Relaxed structures: SrIrZn2

In SrIrZn2, a fraction x of the Zn atoms was replaced by Cd. Every composition used one cell of 8 atoms with 4 of these sites, and the atoms and the lattice relaxed.

SrIrZn2 (Cm), relaxed in r2SCAN (our DFT code):
{"group": "Cm", "cell": {"a": 7.534, "b": 4.357, "c": 5.939, "beta": 114.99}, "sites": [["Ir", "2a", 0.1904, 0, 0.5716], ["Sr", "2a", 0.0006, 0, 0.0009], ["Zn", "2a", 0.0219, 0.5, 0.5655], ["Zn", "2a", 0.3127, 0.5, 0.4386]]}

SrIrZn2 (Cm), relaxed in PBEsol (our DFT code):
{"group": "Cm", "cell": {"a": 7.499, "b": 4.335, "c": 5.866, "beta": 115.19}, "sites": [["Ir", "2a", 0.1914, 0, 0.5746], ["Sr", "2a", 0.0005, 0, 0.0009], ["Zn", "2a", 0.0221, 0.5, 0.5659], ["Zn", "2a", 0.3115, 0.5, 0.4351]]}

SrIrZn2 (Cm), relaxed in BEEF-vdW (VASP):
{"group": "Cm", "cell": {"a": 7.675, "b": 4.434, "c": 5.981, "beta": 115.36}, "sites": [["Ir", "2a", 0.3078, 0.5, 0.4232], ["Sr", "2a", 0.0006, 0, 0.0022], ["Zn", "2a", 0.1922, 0, 0.5766], ["Zn", "2a", 0.4738, 0, 0.4215]]}

SrIrZn2 (Cm), relaxed in r2SCAN+rVV10 (our DFT code):
{"group": "Cm", "cell": {"a": 7.503, "b": 4.341, "c": 5.897, "beta": 115.06}, "sites": [["Ir", "2a", 0.191, 0, 0.5736], ["Sr", "2a", 0.0007, 0, 0.0011], ["Zn", "2a", 0.0219, 0.5, 0.5653], ["Zn", "2a", 0.3119, 0.5, 0.4364]]}

Sr2Ir2Zn3Cd (Pm), relaxed in PBEsol (our DFT code):
{"group": "Pm", "cell": {"a": 5.88, "b": 4.384, "c": 7.429, "beta": 108.94}, "sites": [["Cd", "1b", 0.5341, 0.5, 0.9845], ["Ir", "1a", 0.359, 0, 0.7885], ["Ir", "1b", 0.892, 0.5, 0.3162], ["Sr", "1a", 0.0117, 0, 0.0048], ["Sr", "1b", 0.5037, 0.5, 0.5028], ["Zn", "1a", 0.0497, 0, 0.4703], ["Zn", "1a", 0.6383, 0, 0.2031], ["Zn", "1b", 0.1135, 0.5, 0.6788]]}

Sr2Ir2Zn3Cd (Pm), relaxed in r2SCAN+rVV10 (our DFT code):
{"group": "Pm", "cell": {"a": 5.906, "b": 4.386, "c": 7.471, "beta": 109.2}, "sites": [["Cd", "1b", 0.534, 0.5, 0.9845], ["Ir", "1a", 0.358, 0, 0.7878], ["Ir", "1b", 0.8917, 0.5, 0.3166], ["Sr", "1a", 0.0114, 0, 0.0044], ["Sr", "1b", 0.504, 0.5, 0.503], ["Zn", "1a", 0.0498, 0, 0.4703], ["Zn", "1a", 0.6395, 0, 0.2041], ["Zn", "1b", 0.1136, 0.5, 0.6782]]}

Sr2Ir2Zn3Cd (Pm), relaxed in HSE06 (our DFT code):
{"group": "Pm", "cell": {"a": 5.981, "b": 4.451, "c": 7.54, "beta": 109.48}, "sites": [["Cd", "1b", 0.5395, 0.5, 0.9808], ["Ir", "1a", 0.3555, 0, 0.791], ["Ir", "1b", 0.8876, 0.5, 0.3184], ["Sr", "1a", 0.0132, 0, 0.0048], ["Sr", "1b", 0.5012, 0.5, 0.5013], ["Zn", "1a", 0.0469, 0, 0.472], ["Zn", "1a", 0.6416, 0, 0.2015], ["Zn", "1b", 0.1164, 0.5, 0.6793]]}

SrIrZnCd (Cm), relaxed in r2SCAN (our DFT code):
{"group": "Cm", "cell": {"a": 7.931, "b": 4.604, "c": 5.948, "beta": 116.24}, "sites": [["Cd", "2a", 0.0226, 0.5, 0.5683], ["Ir", "2a", 0.1863, 0, 0.5622], ["Sr", "2a", 0.0032, 0, 0.0062], ["Zn", "2a", 0.3135, 0.5, 0.4398]]}

SrIrZnCd (Cm), relaxed in PBEsol (our DFT code):
{"group": "Cm", "cell": {"a": 7.894, "b": 4.573, "c": 5.871, "beta": 116.49}, "sites": [["Cd", "2a", 0.0224, 0.5, 0.5675], ["Ir", "2a", 0.1878, 0, 0.5653], ["Sr", "2a", 0.0027, 0, 0.006], ["Zn", "2a", 0.3126, 0.5, 0.4377]]}

SrIrZnCd (Cm), relaxed in BEEF-vdW (VASP):
{"group": "Cm", "cell": {"a": 8.102, "b": 4.7, "c": 5.971, "beta": 116.85}, "sites": [["Cd", "2a", 0.027, 0.5, 0.5814], ["Ir", "2a", 0.1889, 0, 0.5695], ["Sr", "2a", 0.0022, 0, 0.0037], ["Zn", "2a", 0.3074, 0.5, 0.4219]]}

SrIrZnCd (Cm), relaxed in r2SCAN+rVV10 (our DFT code):
{"group": "Cm", "cell": {"a": 7.894, "b": 4.588, "c": 5.898, "beta": 116.39}, "sites": [["Cd", "2a", 0.0225, 0.5, 0.5679], ["Ir", "2a", 0.1873, 0, 0.5653], ["Sr", "2a", 0.0031, 0, 0.0059], ["Zn", "2a", 0.3125, 0.5, 0.4373]]}

SrIrZnCd (Cm), relaxed in HSE06 (our DFT code):
{"group": "Cm", "cell": {"a": 7.895, "b": 4.68, "c": 5.943, "beta": 115.57}, "sites": [["Cd", "2a", 0.0222, 0.5, 0.5688], ["Ir", "2a", 0.1815, 0, 0.5595], ["Sr", "2a", 0.0084, 0, 0.007], ["Zn", "2a", 0.3133, 0.5, 0.4412]]}

Sr2Ir2ZnCd3 (Pm), relaxed in PBEsol (our DFT code):
{"group": "Pm", "cell": {"a": 5.977, "b": 4.512, "c": 7.491, "beta": 109.12}, "sites": [["Cd", "1a", 0.6093, 0, 0.2025], ["Cd", "1b", 0.0863, 0.5, 0.7005], ["Cd", "1b", 0.5776, 0.5, 0.9613], ["Ir", "1a", 0.368, 0, 0.7923], ["Ir", "1b", 0.9029, 0.5, 0.3143], ["Sr", "1a", 0.017, 0, 0.0149], ["Sr", "1b", 0.4832, 0.5, 0.4949], ["Zn", "1a", 0.0577, 0, 0.4682]]}

Sr2Ir2ZnCd3 (Pm), relaxed in r2SCAN+rVV10 (our DFT code):
{"group": "Pm", "cell": {"a": 6.011, "b": 4.52, "c": 7.528, "beta": 109.43}, "sites": [["Cd", "1a", 0.6089, 0, 0.2031], ["Cd", "1b", 0.086, 0.5, 0.7006], ["Cd", "1b", 0.5779, 0.5, 0.9612], ["Ir", "1a", 0.3676, 0, 0.7918], ["Ir", "1b", 0.9031, 0.5, 0.3148], ["Sr", "1a", 0.0162, 0, 0.0145], ["Sr", "1b", 0.4838, 0.5, 0.4953], ["Zn", "1a", 0.0585, 0, 0.4677]]}

Sr2Ir2ZnCd3 (Pm), relaxed in HSE06 (our DFT code):
{"group": "Pm", "cell": {"a": 6.084, "b": 4.576, "c": 7.612, "beta": 109.62}, "sites": [["Cd", "1a", 0.6137, 0, 0.2014], ["Cd", "1b", 0.0911, 0.5, 0.6983], ["Cd", "1b", 0.574, 0.5, 0.9623], ["Ir", "1a", 0.3652, 0, 0.7948], ["Ir", "1b", 0.9006, 0.5, 0.3151], ["Sr", "1a", 0.0163, 0, 0.0136], ["Sr", "1b", 0.4831, 0.5, 0.4946], ["Zn", "1a", 0.0579, 0, 0.4689]]}

SrIrCd2 (Cm), relaxed in r2SCAN (our DFT code):
{"group": "Cm", "cell": {"a": 8.123, "b": 4.697, "c": 6.016, "beta": 116.7}, "sites": [["Cd", "2a", 0.0338, 0.5, 0.6015], ["Cd", "2a", 0.3006, 0.5, 0.402], ["Ir", "2a", 0.1905, 0, 0.572], ["Sr", "2a", 0.0007, 0, 0.001]]}

SrIrCd2 (Cm), relaxed in PBEsol (our DFT code):
{"group": "Cm", "cell": {"a": 8.068, "b": 4.664, "c": 5.925, "beta": 116.92}, "sites": [["Cd", "2a", 0.0336, 0.5, 0.6011], ["Cd", "2a", 0.2999, 0.5, 0.4], ["Ir", "2a", 0.1913, 0, 0.5745], ["Sr", "2a", 0.0006, 0, 0.0009]]}

SrIrCd2 (Cm), relaxed in BEEF-vdW (VASP):
{"group": "Cm", "cell": {"a": 8.303, "b": 4.796, "c": 6.033, "beta": 117.29}, "sites": [["Cd", "2a", 0.0368, 0.5, 0.6104], ["Cd", "2a", 0.2956, 0.5, 0.3868], ["Ir", "2a", 0.1934, 0, 0.5804], ["Sr", "2a", 0.4997, 0.5, 0.9989]]}

SrIrCd2 (Cm), relaxed in r2SCAN+rVV10 (our DFT code):
{"group": "Cm", "cell": {"a": 8.085, "b": 4.675, "c": 5.957, "beta": 116.84}, "sites": [["Cd", "2a", 0.0341, 0.5, 0.6024], ["Cd", "2a", 0.2995, 0.5, 0.3987], ["Ir", "2a", 0.1914, 0, 0.5749], ["Sr", "2a", 0.0005, 0, 0.0005]]}
